Relaxed structures: Te

A uniaxial stress strained pure Te along [0001]. Positive strain is tensile. The atoms and the rest of the lattice relaxed, so that the only stress is the imposed one.

Te (P3121), relaxed in PBEsol+D3 (GPAW) (doubtful: it relaxed to a cell whose proportions differ from the given one's by over 8%):
{"group": "P3_121", "cell": {"a": 4.258, "c": 5.903}, "sites": [["Te", "3a", 0, 0.2893, "2/3"]]}

Te (P3121), relaxed in r2SCAN-L (VASP):
{"group": "P3_121", "cell": {"a": 4.639, "c": 5.898}, "sites": [["Te", "3a", 0, 0.2526, "2/3"]]}

Te (P3121), relaxed in TPSSh (VASP):
{"group": "P3_121", "cell": {"a": 4.532, "c": 5.935}, "sites": [["Te", "3a", 0, 0.2579, "2/3"]]}

Te (P3121), relaxed in BLYP (SIESTA):
{"group": "P3_121", "cell": {"a": 4.883, "c": 6.03}, "sites": [["Te", "3a", 0, 0.2509, "2/3"]]}

Te (P3121), -1.2% uniaxial strain along [0001], relaxed in HSE06 (VASP):
{"group": "P3_121", "cell": {"a": 4.698, "c": 5.732}, "sites": [["Te", "3a", 0, 0.2495, "2/3"]]}

Te (P3121), -1.2% uniaxial strain along [0001], relaxed in PBEsol (Quantum ESPRESSO) (doubtful: it relaxed to a cell whose proportions differ from the given one's by over 8%):
{"group": "P3_121", "cell": {"a": 4.325, "c": 5.872}, "sites": [["Te", "3a", 0, 0.2903, "2/3"]]}

Te (P3121), -1.2% uniaxial strain along [0001], relaxed in r2SCAN (VASP):
{"group": "P3_121", "cell": {"a": 4.64, "c": 5.843}, "sites": [["Te", "3a", 0, 0.2552, "2/3"]]}

Te (P3121), -1.2% uniaxial strain along [0001], relaxed in PBEsol+D3 (GPAW) (doubtful: it relaxed to a cell whose proportions differ from the given one's by over 8%):
{"group": "P3_121", "cell": {"a": 4.281, "c": 5.837}, "sites": [["Te", "3a", 0, 0.29, "2/3"]]}

Te (P3121), -1.2% uniaxial strain along [0001], relaxed in r2SCAN-L (VASP):
{"group": "P3_121", "cell": {"a": 4.676, "c": 5.827}, "sites": [["Te", "3a", 0, 0.2524, "2/3"]]}

Te (P3121), -1.2% uniaxial strain along [0001], relaxed in TPSSh (VASP):
{"group": "P3_121", "cell": {"a": 4.571, "c": 5.861}, "sites": [["Te", "3a", 0, 0.2576, "2/3"]]}

Te (P3121), -1.2% uniaxial strain along [0001], relaxed in BLYP (SIESTA):
{"group": "P3_121", "cell": {"a": 4.926, "c": 5.955}, "sites": [["Te", "3a", 0, 0.2505, "2/3"]]}

Te (P3121), +1.2% uniaxial strain along [0001], relaxed in HSE06 (VASP):
{"group": "P3_121", "cell": {"a": 4.612, "c": 5.871}, "sites": [["Te", "3a", 0, 0.2508, "2/3"]]}

Te (P3121), +1.2% uniaxial strain along [0001], relaxed in PBEsol (Quantum ESPRESSO) (doubtful: it relaxed to a cell whose proportions differ from the given one's by over 8%):
{"group": "P3_121", "cell": {"a": 4.275, "c": 6.015}, "sites": [["Te", "3a", 0, 0.2893, "2/3"]]}

Te (P3121), +1.2% uniaxial strain along [0001], relaxed in r2SCAN (VASP):
{"group": "P3_121", "cell": {"a": 4.568, "c": 5.985}, "sites": [["Te", "3a", 0, 0.2555, "2/3"]]}

Te (P3121), +1.2% uniaxial strain along [0001], relaxed in PBEsol+D3 (GPAW) (doubtful: it relaxed to a cell whose proportions differ from the given one's by over 8%):
{"group": "P3_121", "cell": {"a": 4.23, "c": 5.978}, "sites": [["Te", "3a", 0, 0.2891, "2/3"]]}

Te (P3121), +1.2% uniaxial strain along [0001], relaxed in r2SCAN-L (VASP):
{"group": "P3_121", "cell": {"a": 4.603, "c": 5.968}, "sites": [["Te", "3a", 0, 0.2527, "2/3"]]}

Te (P3121), +1.2% uniaxial strain along [0001], relaxed in TPSSh (VASP):
{"group": "P3_121", "cell": {"a": 4.496, "c": 6.003}, "sites": [["Te", "3a", 0, 0.2581, "2/3"]]}

Te (P3121), +1.2% uniaxial strain along [0001], relaxed in BLYP (SIESTA):
{"group": "P3_121", "cell": {"a": 4.864, "c": 6.1}, "sites": [["Te", "3a", 0, 0.2501, "2/3"]]}

Te (P3121), +2.4% uniaxial strain along [0001], relaxed in HSE06 (VASP):
{"group": "P3_121", "cell": {"a": 4.572, "c": 5.941}, "sites": [["Te", "3a", 0, 0.2512, "2/3"]]}

Te (P3121), +2.4% uniaxial strain along [0001], relaxed in PBEsol (Quantum ESPRESSO) (doubtful: it relaxed to a cell whose proportions differ from the given one's by over 8%):
{"group": "P3_121", "cell": {"a": 4.252, "c": 6.086}, "sites": [["Te", "3a", 0, 0.288, "2/3"]]}

Te (P3121), +2.4% uniaxial strain along [0001], relaxed in r2SCAN (VASP):
{"group": "P3_121", "cell": {"a": 4.535, "c": 6.056}, "sites": [["Te", "3a", 0, 0.2555, "2/3"]]}

Te (P3121), +2.4% uniaxial strain along [0001], relaxed in PBEsol+D3 (GPAW) (doubtful: it relaxed to a cell whose proportions differ from the given one's by over 8%):
{"group": "P3_121", "cell": {"a": 4.211, "c": 6.049}, "sites": [["Te", "3a", 0, 0.2876, "2/3"]]}

Te (P3121), +2.4% uniaxial strain along [0001], relaxed in r2SCAN-L (VASP):
{"group": "P3_121", "cell": {"a": 4.569, "c": 6.039}, "sites": [["Te", "3a", 0, 0.2527, "2/3"]]}

Te (P3121), +2.4% uniaxial strain along [0001], relaxed in TPSSh (VASP):
{"group": "P3_121", "cell": {"a": 4.46, "c": 6.075}, "sites": [["Te", "3a", 0, 0.2582, "2/3"]]}

Te (P3121), +2.4% uniaxial strain along [0001], relaxed in BLYP (SIESTA):
{"group": "P3_121", "cell": {"a": 4.824, "c": 6.172}, "sites": [["Te", "3a", 0, 0.2502, "2/3"]]}

Te (P3121), +2.4% uniaxial strain along [0001], other dimensions held, relaxed in HSE06 (VASP):
{"group": "P3_121", "cell": {"a": 4.648, "c": 5.941}, "sites": [["Te", "3a", 0, 0.2461, "2/3"]]}

Te (P3121), +2.4% uniaxial strain along [0001], other dimensions held, relaxed in PBEsol (Quantum ESPRESSO) (doubtful: it relaxed to a cell whose proportions differ from the given one's by over 8%):
{"group": "P3_121", "cell": {"a": 4.299, "c": 6.086}, "sites": [["Te", "3a", 0, 0.2845, "2/3"]]}

Te (P3121), +2.4% uniaxial strain along [0001], other dimensions held, relaxed in r2SCAN (VASP):
{"group": "P3_121", "cell": {"a": 4.602, "c": 6.056}, "sites": [["Te", "3a", 0, 0.2505, "2/3"]]}

Te (P3121), +2.4% uniaxial strain along [0001], other dimensions held, relaxed in PBEsol+D3 (GPAW) (doubtful: it relaxed to a cell whose proportions differ from the given one's by over 8%):
{"group": "P3_121", "cell": {"a": 4.258, "c": 6.049}, "sites": [["Te", "3a", 0, 0.2837, "2/3"]]}

Te (P3121), +2.4% uniaxial strain along [0001], other dimensions held, relaxed in r2SCAN-L (VASP):
{"group": "P3_121", "cell": {"a": 4.636, "c": 6.039}, "sites": [["Te", "3a", 0, 0.248, "2/3"]]}

Te (P3121), +2.4% uniaxial strain along [0001], other dimensions held, relaxed in TPSSh (VASP):
{"group": "P3_121", "cell": {"a": 4.532, "c": 6.075}, "sites": [["Te", "3a", 0, 0.2532, "2/3"]]}

Te (P3121), +2.4% uniaxial strain along [0001], other dimensions held, relaxed in BLYP (SIESTA):
{"group": "P3_121", "cell": {"a": 4.886, "c": 6.172}, "sites": [["Te", "3a", 0, 0.246, "2/3"]]}
